Relaxed structures: Ti2Ge

Films of Ti2Ge with (101) faces were cut to different thicknesses. Each has the bulk's composition, and bare surfaces. The in-plane lattice was held at the bulk's, and all atoms relaxed.

The (101) surface of Ti2Ge (I4/mcm), 3.9 Å film, relaxed in r2SCAN:
6
Lattice="5.0524 0.0028 0 -1.2774 4.8883 0 0 0 15.7162" pbc="T T F"
Ge 0.692 3.398 6.637
Ti 3.245 2.522 6.722
Ti 0.629 0.785 7.48
Ti 3.212 0.153 8.236
Ti -0.681 3.304 8.994
Ge 1.871 2.429 9.079

The (101) surface of Ti2Ge (I4/mcm), 3.9 Å film, relaxed in PBEsol:
6
Lattice="5.0126 -0.0023 0 -1.2723 4.8485 0 0 0 15.7162" pbc="T T F"
Ge 0.672 3.38 6.632
Ti 3.196 2.528 6.737
Ti 0.614 0.777 7.48
Ti 3.196 0.149 8.236
Ti -0.658 3.246 8.979
Ge 1.865 2.394 9.084

The (101) surface of Ti2Ge (I4/mcm), 7.8 Å film, relaxed in r2SCAN:
12
Lattice="5.0524 0.0028 0 -1.2774 4.8883 0 0 0 19.6115" pbc="T T F"
Ge 0.659 3.4 6.624
Ti 3.248 2.518 6.679
Ti 0.599 0.698 7.401
Ti 3.247 0.168 8.396
Ge 1.863 2.442 8.853
Ti -0.652 3.2 9.136
Ti 0.722 0.648 10.475
Ge 3.26 1.409 10.758
Ti 1.876 3.683 11.215
Ti -0.528 3.15 12.211
Ti 1.874 1.333 12.932
Ge 4.464 0.451 12.988

The (101) surface of Ti2Ge (I4/mcm), 7.8 Å film, relaxed in PBEsol:
12
Lattice="5.0126 -0.0023 0 -1.2723 4.8485 0 0 0 19.6115" pbc="T T F"
Ti 3.226 2.485 6.701
Ge 0.663 3.369 6.651
Ti 0.587 0.683 7.414
Ti 3.219 0.175 8.407
Ge 1.84 2.424 8.857
Ti -0.653 3.176 9.141
Ti 0.719 0.639 10.471
Ge 3.238 1.389 10.755
Ti 1.86 3.639 11.205
Ti -0.521 3.133 12.197
Ti 1.853 1.328 12.91
Ge 4.416 0.444 12.961

The (101) surface of Ti2Ge (I4/mcm), 11.7 Å film, relaxed in r2SCAN:
18
Lattice="5.0524 0.0028 0 -1.2774 4.8883 0 0 0 23.5069" pbc="T T F"
Ge 0.674 3.379 6.616
Ti 3.27 2.487 6.669
Ti 0.602 0.676 7.388
Ti 3.271 0.15 8.407
Ge 1.859 2.428 8.823
Ti -0.653 3.167 9.126
Ti 0.68 0.636 10.403
Ge 3.199 1.417 10.756
Ti 1.851 3.664 11.186
Ti -0.499 3.097 12.32
Ge 4.484 0.458 12.751
Ti 1.949 1.237 13.104
Ti 2.005 3.594 14.381
Ge -0.507 4.333 14.684
Ti 4.411 1.726 15.099
Ti 2.027 1.197 16.119
Ti 3.135 4.276 16.838
Ge 0.678 3.382 16.891

The (101) surface of Ti2Ge (I4/mcm), 11.7 Å film, relaxed in PBEsol:
18
Lattice="5.0126 -0.0023 0 -1.2723 4.8485 0 0 0 23.5069" pbc="T T F"
Ti 3.236 2.469 6.703
Ge 0.667 3.36 6.653
Ti 0.581 0.669 7.412
Ti 3.232 0.16 8.43
Ge 1.828 2.416 8.842
Ti -0.662 3.15 9.141
Ti 0.669 0.63 10.408
Ge 3.168 1.405 10.764
Ti 1.826 3.631 11.193
Ti -0.492 3.072 12.313
Ge 4.452 0.447 12.743
Ti 1.938 1.224 13.099
Ti 1.997 3.553 14.366
Ge -0.493 4.286 14.665
Ti 4.387 1.692 15.077
Ti 2.026 1.186 16.095
Ti 3.111 4.232 16.804
Ge 0.668 3.343 16.854

The (101) surface of Ti2Ge (I4/mcm), 15.6 Å film, relaxed in r2SCAN:
24
Lattice="5.0524 0.0028 0 -1.2774 4.8883 0 0 0 27.4022" pbc="T T F"
Ge 0.683 3.375 6.604
Ti 3.277 2.491 6.658
Ti 0.605 0.67 7.375
Ti 3.278 0.143 8.4
Ge 1.863 2.42 8.809
Ti -0.647 3.16 9.113
Ti 0.685 0.63 10.386
Ge 3.203 1.413 10.746
Ti 1.848 3.657 11.171
Ti -0.48 3.076 12.331
Ge 4.482 0.446 12.726
Ti 1.954 1.208 13.1
Ti 1.957 3.578 14.302
Ge -0.571 4.34 14.677
Ti 4.391 1.71 15.071
Ti 2.063 1.129 16.231
Ge 0.709 3.373 16.656
Ti 3.226 4.156 17.016
Ti 4.559 1.626 18.289
Ge 2.048 2.365 18.593
Ti 0.634 4.643 19.003
Ti 3.307 4.116 20.028
Ti 0.634 2.295 20.745
Ge 3.229 1.411 20.799

The (101) surface of Ti2Ge (I4/mcm), 15.6 Å film, relaxed in PBEsol:
24
Lattice="5.0126 -0.0023 0 -1.2723 4.8485 0 0 0 27.4022" pbc="T T F"
Ti 3.235 2.481 6.703
Ge 0.667 3.366 6.654
Ti 0.574 0.673 7.408
Ti 3.229 0.163 8.435
Ge 1.823 2.418 8.839
Ti -0.666 3.152 9.139
Ti 0.665 0.634 10.402
Ge 3.163 1.412 10.767
Ti 1.813 3.635 11.187
Ti -0.48 3.056 12.34
Ge 4.442 0.441 12.731
Ti 1.935 1.2 13.106
Ti 1.941 3.542 14.296
Ge -0.566 4.3 14.671
Ti 4.356 1.686 15.063
Ti 2.063 1.106 16.216
Ge 0.713 3.33 16.635
Ti 3.211 4.107 17
Ti 4.541 1.59 18.263
Ge 2.053 2.324 18.563
Ti 0.647 4.579 18.967
Ti 3.302 4.068 19.994
Ge 3.209 1.375 20.748
Ti 0.641 2.26 20.699
